Relaxed structures: GaN

The amount of Re in GaN was varied, by putting it in place of one Ga atom in cells of 72, 48 and 32 atoms. In each cell the atoms and the lattice relaxed.

GaN (P63mc), relaxed in r2SCAN+D3(BJ)-ATM:
{"group": "P6_3mc", "cell": {"a": 3.177, "c": 5.173}, "sites": [["Ga", "2b", "1/3", "2/3", 0.5], ["N", "2b", "1/3", "2/3", 0.1232]]}

Re substituting for Ga in GaN (P63mc), 2.78% Re, spin-polarized, relaxed in r2SCAN:
{"group": "P3m1", "cell": {"a": 9.577, "c": 10.374}, "sites": [["Ga", "1a", 0, 0, 0.9982], ["Ga", "1b", "1/3", "2/3", 0.4998], ["Ga", "1b", "1/3", "2/3", 0.9992], ["Ga", "1c", "2/3", "1/3", 0.4999], ["Ga", "1c", "2/3", "1/3", 0.9994], ["Ga", "3d", 0.2204, 0.1102, 0.2504], ["Ga", "3d", 0.2222, 0.4444, 0.7497], ["Ga", "3d", 0.2224, 0.4447, 0.2494], ["Ga", "3d", 0.2268, 0.1134, 0.7523], ["Ga", "3d", 0.5554, 0.1108, 0.7503], ["Ga", "3d", 0.5558, 0.1117, 0.2491], ["Ga", "6e", 0.0002, 0.3365, 0.4978], ["Ga", "6e", 0.0003, 0.3338, 0.0007], ["N", "1a", 0, 0, 0.3141], ["N", "1a", 0, 0, 0.8058], ["N", "1b", "1/3", "2/3", 0.3115], ["N", "1b", "1/3", "2/3", 0.8106], ["N", "1c", "2/3", "1/3", 0.3115], ["N", "1c", "2/3", "1/3", 0.8109], ["N", "3d", 0.2217, 0.1108, 0.0605], ["N", "3d", 0.222, 0.444, 0.5608], ["N", "3d", 0.2225, 0.4449, 0.0613], ["N", "3d", 0.2333, 0.1167, 0.5639], ["N", "3d", 0.5557, 0.1114, 0.5618], ["N", "3d", 0.5558, 0.1115, 0.0611], ["N", "6e", 0.0009, 0.3348, 0.8124], ["N", "6e", 0.3337, 0, 0.3102], ["Re", "1a", 0, 0, 0.5179]]}

Re substituting for Ga in GaN (P63mc), 2.78% Re, spin-polarized, relaxed in PBEsol:
{"group": "P3m1", "cell": {"a": 9.574, "c": 10.374}, "sites": [["Ga", "1a", 0, 0, 0.9979], ["Ga", "1b", "1/3", "2/3", 0.4996], ["Ga", "1b", "1/3", "2/3", 0.9988], ["Ga", "1c", "2/3", "1/3", 0.4997], ["Ga", "1c", "2/3", "1/3", 0.999], ["Ga", "3d", 0.2195, 0.1097, 0.2513], ["Ga", "3d", 0.2221, 0.4443, 0.7495], ["Ga", "3d", 0.2224, 0.4449, 0.249], ["Ga", "3d", 0.2272, 0.1136, 0.7522], ["Ga", "3d", 0.5554, 0.1107, 0.7502], ["Ga", "3d", 0.5559, 0.1118, 0.2487], ["Ga", "6e", 0.0003, 0.3337, 0.0008], ["Ga", "6e", 0.0004, 0.3366, 0.4971], ["N", "1a", 0, 0, 0.32], ["N", "1a", 0, 0, 0.8049], ["N", "1b", "1/3", "2/3", 0.3114], ["N", "1b", "1/3", "2/3", 0.8103], ["N", "1c", "2/3", "1/3", 0.3114], ["N", "1c", "2/3", "1/3", 0.8106], ["N", "3d", 0.2212, 0.1106, 0.061], ["N", "3d", 0.2219, 0.4439, 0.5607], ["N", "3d", 0.2225, 0.4451, 0.0611], ["N", "3d", 0.2323, 0.1162, 0.5637], ["N", "3d", 0.5557, 0.1114, 0.5618], ["N", "3d", 0.5558, 0.1116, 0.0609], ["N", "6e", 0.0001, 0.3338, 0.3097], ["N", "6e", 0.001, 0.3349, 0.8125], ["Re", "1a", 0, 0, 0.5225]]}

Re substituting for Ga in GaN (P63mc), 2.78% Re, spin-polarized, relaxed in r2SCAN+D3(BJ)-ATM:
{"group": "P3m1", "cell": {"a": 9.557, "c": 10.351}, "sites": [["Ga", "1a", 0, 0, 0.9981], ["Ga", "1b", "1/3", "2/3", 0.4998], ["Ga", "1b", "1/3", "2/3", 0.9992], ["Ga", "1c", "2/3", "1/3", 0.4999], ["Ga", "1c", "2/3", "1/3", 0.9993], ["Ga", "3d", 0.2204, 0.1102, 0.2505], ["Ga", "3d", 0.2222, 0.4444, 0.7497], ["Ga", "3d", 0.2224, 0.4448, 0.2494], ["Ga", "3d", 0.227, 0.1135, 0.7524], ["Ga", "3d", 0.5554, 0.1108, 0.7503], ["Ga", "3d", 0.5558, 0.1117, 0.2491], ["Ga", "6e", 0.0002, 0.3365, 0.4978], ["Ga", "6e", 0.0004, 0.3338, 0.0007], ["N", "1a", 0, 0, 0.3145], ["N", "1a", 0, 0, 0.8056], ["N", "1b", "1/3", "2/3", 0.3115], ["N", "1b", "1/3", "2/3", 0.8106], ["N", "1c", "2/3", "1/3", 0.3116], ["N", "1c", "2/3", "1/3", 0.8108], ["N", "3d", 0.2216, 0.1108, 0.0605], ["N", "3d", 0.222, 0.444, 0.5608], ["N", "3d", 0.2225, 0.445, 0.0613], ["N", "3d", 0.2337, 0.1168, 0.5639], ["N", "3d", 0.5557, 0.1114, 0.5618], ["N", "3d", 0.5558, 0.1116, 0.0611], ["N", "6e", 0.0009, 0.3349, 0.8125], ["N", "6e", 0.3337, 0, 0.3101], ["Re", "1a", 0, 0, 0.5185]]}

Re substituting for Ga in GaN (P63mc), 4.17% Re, relaxed in r2SCAN:
{"group": "R3", "cell": {"a": 11.072, "c": 15.559}, "sites": [["Ga", "3a", 0, 0, 0.1668], ["Ga", "3a", 0, 0, 0.5022], ["Ga", "9b", 0, 0.3333, 0.0005], ["Ga", "9b", 0.0004, 0.835, 0.9988], ["Ga", "9b", 0.001, 0.5001, 0.8332], ["Ga", "9b", 0.0034, 0.5013, 0.1677], ["Ga", "9b", 0.163, 0.6669, 0.3325], ["Ga", "9b", 0.1659, 0.1658, 0.3342], ["Ga", "9b", 0.1686, 0.8309, 0.8345], ["N", "3a", 0, 0, 0.2926], ["N", "3a", 0, 0, 0.6303], ["N", "3a", 0, 0, 0.9563], ["N", "9b", 0.0001, 0.8243, 0.791], ["N", "9b", 0.0003, 0.3329, 0.7928], ["N", "9b", 0.0012, 0.8352, 0.1252], ["N", "9b", 0.0018, 0.5003, 0.9589], ["N", "9b", 0.1659, 0.1646, 0.4602], ["N", "9b", 0.1663, 0.3341, 0.6258], ["N", "9b", 0.167, 0.8328, 0.9599], ["Re", "3a", 0, 0, 0.8207]]}

Re substituting for Ga in GaN (P63mc), 4.17% Re, relaxed in PBEsol:
{"group": "R3", "cell": {"a": 11.069, "c": 15.555}, "sites": [["Ga", "3a", 0, 0, 0.0002], ["Ga", "3a", 0, 0, 0.3359], ["Ga", "9b", 0.0001, 0.3334, 0.8341], ["Ga", "9b", 0.0004, 0.8357, 0.8315], ["Ga", "9b", 0.0013, 0.5004, 0.6666], ["Ga", "9b", 0.0034, 0.501, 0.0016], ["Ga", "9b", 0.1627, 0.667, 0.166], ["Ga", "9b", 0.1658, 0.1658, 0.1677], ["Ga", "9b", 0.1689, 0.8309, 0.6682], ["N", "3a", 0, 0, 0.126], ["N", "3a", 0, 0, 0.4644], ["N", "3a", 0, 0, 0.7857], ["N", "9b", 0, 0.8252, 0.6247], ["N", "9b", 0.0002, 0.3329, 0.6263], ["N", "9b", 0.0011, 0.8352, 0.958], ["N", "9b", 0.002, 0.5005, 0.7923], ["N", "9b", 0.1659, 0.1648, 0.2938], ["N", "9b", 0.1662, 0.3341, 0.4595], ["N", "9b", 0.1672, 0.8327, 0.7934], ["Re", "3a", 0, 0, 0.651]]}

Re substituting for Ga in GaN (P63mc), 4.17% Re, relaxed in r2SCAN+D3(BJ)-ATM:
{"group": "R3", "cell": {"a": 11.05, "c": 15.525}, "sites": [["Ga", "3a", 0, 0, 0.0001], ["Ga", "3a", 0, 0, 0.3357], ["Ga", "9b", 0, 0.3333, 0.8339], ["Ga", "9b", 0.0004, 0.8351, 0.8321], ["Ga", "9b", 0.001, 0.5001, 0.6665], ["Ga", "9b", 0.0034, 0.5013, 0.0011], ["Ga", "9b", 0.1629, 0.667, 0.1658], ["Ga", "9b", 0.1659, 0.1658, 0.1675], ["Ga", "9b", 0.1686, 0.8308, 0.6679], ["N", "3a", 0, 0, 0.126], ["N", "3a", 0, 0, 0.4638], ["N", "3a", 0, 0, 0.7894], ["N", "9b", 0.0001, 0.8241, 0.6243], ["N", "9b", 0.0003, 0.3329, 0.6262], ["N", "9b", 0.0012, 0.8352, 0.9584], ["N", "9b", 0.0018, 0.5004, 0.7922], ["N", "9b", 0.1659, 0.1645, 0.2936], ["N", "9b", 0.1663, 0.3341, 0.4591], ["N", "9b", 0.167, 0.8327, 0.7933], ["Re", "3a", 0, 0, 0.6536]]}

Re substituting for Ga in GaN (P63mc), 4.17% Re, relaxed in HSE06:
{"group": "R3", "cell": {"a": 11.073, "c": 15.519}, "sites": [["Ga", "3a", 0, 0, 0.1666], ["Ga", "3a", 0, 0, 0.5025], ["Ga", "9b", 0.0001, 0.3334, 0.6671], ["Ga", "9b", 0.0003, 0.8355, 0.9984], ["Ga", "9b", 0.0011, 0.5002, 0.8331], ["Ga", "9b", 0.0032, 0.5014, 0.1676], ["Ga", "9b", 0.1626, 0.6669, 0.3328], ["Ga", "9b", 0.1659, 0.1658, 0.3342], ["Ga", "9b", 0.1683, 0.8307, 0.8344], ["N", "3a", 0, 0, 0.2928], ["N", "3a", 0, 0, 0.6311], ["N", "3a", 0, 0, 0.9564], ["N", "9b", 0, 0.8232, 0.7909], ["N", "9b", 0.0003, 0.3329, 0.7929], ["N", "9b", 0.0013, 0.8353, 0.1252], ["N", "9b", 0.0019, 0.5004, 0.9589], ["N", "9b", 0.1658, 0.1643, 0.4605], ["N", "9b", 0.1663, 0.3341, 0.6259], ["N", "9b", 0.1671, 0.8327, 0.9601], ["Re", "3a", 0, 0, 0.819]]}

Re substituting for Ga in GaN (P63mc), 6.25% Re, relaxed in r2SCAN:
32
Lattice="-4.8038 -2.7735 -5.1884 4.8047 2.774 -5.1896 3.2023 -5.5454 -5.189" pbc="T T T"
N 1.59 -6.46 -13.605
Ga 1.606 -4.619 -12.963
Ga 4.807 -4.585 -12.983
N 1.62 -4.629 -11.01
N 4.812 -4.528 -11.036
N 3.184 -1.848 -11.006
Ga 1.569 -6.472 -10.363
Ga 0.038 -3.699 -10.363
Ga 3.193 -3.679 -10.363
Ga 6.422 -3.663 -10.363
Ga 1.599 -0.925 -10.354
N -1.609 -6.468 -8.417
N 1.61 -6.462 -8.415
N 0.003 -3.712 -8.416
N 3.201 -3.704 -8.417
N 1.601 -0.924 -8.358
N 4.815 -0.919 -8.416
Ga -1.618 -4.616 -7.791
Ga 1.605 -4.618 -7.774
Ga -0.033 -1.868 -7.797
Ga 3.235 -1.863 -7.794
N 1.603 -4.601 -5.821
N -3.212 -1.866 -5.817
N -0.083 -1.896 -5.848
N 3.287 -1.888 -5.847
N 4.805 0.926 -5.808
Re 1.598 -0.926 -5.363
Ga -0.018 -3.724 -5.174
Ga 3.213 -3.715 -5.174
N 1.601 -0.924 -3.249
Ga 0.012 -1.841 -2.596
Ga 1.598 0.908 -2.602

Re substituting for Ga in GaN (P63mc), 6.25% Re, relaxed in PBEsol:
32
Lattice="-4.802 -2.7725 -5.1875 4.8031 2.7731 -5.1888 3.2017 -5.5443 -5.1881" pbc="T T T"
N 1.591 -6.459 -13.597
Ga 1.606 -4.619 -12.955
Ga 4.805 -4.583 -12.978
N 1.618 -4.628 -11.004
N 4.809 -4.539 -11.028
N 3.183 -1.845 -11.01
Ga 1.568 -6.469 -10.353
Ga 0.038 -3.695 -10.354
Ga 3.188 -3.676 -10.355
Ga 6.424 -3.663 -10.354
Ga 1.6 -0.924 -10.348
N -1.609 -6.467 -8.411
N 1.61 -6.46 -8.408
N 0.003 -3.71 -8.409
N 3.199 -3.704 -8.411
N 4.815 -0.92 -8.408
N 1.601 -0.924 -8.348
Ga -1.622 -4.612 -7.798
Ga 1.604 -4.617 -7.767
Ga -0.034 -1.868 -7.79
Ga 3.235 -1.864 -7.79
N 1.602 -4.602 -5.816
N -3.209 -1.867 -5.822
N -0.07 -1.889 -5.837
N 3.275 -1.883 -5.84
N 4.806 0.927 -5.81
Re 1.602 -0.923 -5.401
Ga -0.017 -3.725 -5.165
Ga 3.212 -3.718 -5.167
N 1.6 -0.925 -3.309
Ga 0.017 -1.838 -2.602
Ga 1.597 0.901 -2.611

Re substituting for Ga in GaN (P63mc), 6.25% Re, relaxed in r2SCAN+D3(BJ)-ATM:
32
Lattice="-4.7937 -2.7676 -5.1763 4.7948 2.7683 -5.1776 3.196 -5.5345 -5.1769" pbc="T T T"
N 1.587 -6.447 -13.572
Ga 4.797 -4.575 -12.953
Ga 1.603 -4.61 -12.932
N 1.618 -4.62 -10.983
N 4.801 -4.515 -11.011
N 3.177 -1.844 -10.981
Ga 1.566 -6.459 -10.338
Ga 0.039 -3.692 -10.338
Ga 3.185 -3.671 -10.338
Ga 6.41 -3.655 -10.339
Ga 1.596 -0.924 -10.329
N -1.606 -6.455 -8.397
N 1.607 -6.45 -8.395
N 0.003 -3.705 -8.395
N 3.195 -3.697 -8.397
N 4.806 -0.917 -8.396
N 1.598 -0.923 -8.336
Ga -1.615 -4.607 -7.773
Ga 1.602 -4.609 -7.755
Ga -0.034 -1.864 -7.778
Ga 3.229 -1.86 -7.776
N 1.6 -4.591 -5.807
N -3.205 -1.863 -5.803
N -0.084 -1.893 -5.834
N 3.283 -1.887 -5.834
N 4.795 0.923 -5.794
Re 1.598 -0.922 -5.357
Ga -0.018 -3.716 -5.161
Ga 3.207 -3.708 -5.161
N 1.598 -0.923 -3.246
Ga 0.013 -1.838 -2.59
Ga 1.595 0.905 -2.597

Re substituting for Ga in GaN (P63mc), 6.25% Re, relaxed in HSE06:
32
Lattice="-4.8029 -2.7729 -5.1723 4.8034 2.7732 -5.1729 3.2024 -5.5462 -5.1726" pbc="T T T"
N 1.589 -6.46 -13.561
Ga 1.606 -4.62 -12.924
Ga 4.806 -4.583 -12.939
N 1.621 -4.631 -10.972
N 4.81 -4.516 -11.002
N 3.181 -1.849 -10.967
Ga 1.572 -6.476 -10.333
Ga 0.036 -3.702 -10.333
Ga 3.194 -3.679 -10.332
Ga 6.418 -3.664 -10.333
Ga 1.598 -0.926 -10.32
N -1.608 -6.468 -8.388
N 1.611 -6.463 -8.387
N 0.003 -3.713 -8.388
N 3.201 -3.705 -8.389
N 4.815 -0.92 -8.388
N 1.601 -0.925 -8.321
Ga -1.621 -4.614 -7.769
Ga 1.605 -4.618 -7.751
Ga -0.036 -1.87 -7.769
Ga 3.237 -1.866 -7.766
N 1.603 -4.6 -5.8
N -3.213 -1.868 -5.794
N -0.091 -1.902 -5.831
N 3.297 -1.896 -5.83
N 4.803 0.924 -5.785
Re 1.603 -0.923 -5.367
Ga -0.019 -3.72 -5.16
Ga 3.214 -3.714 -5.159
N 1.601 -0.924 -3.233
Ga 0.017 -1.839 -2.593
Ga 1.598 0.903 -2.597
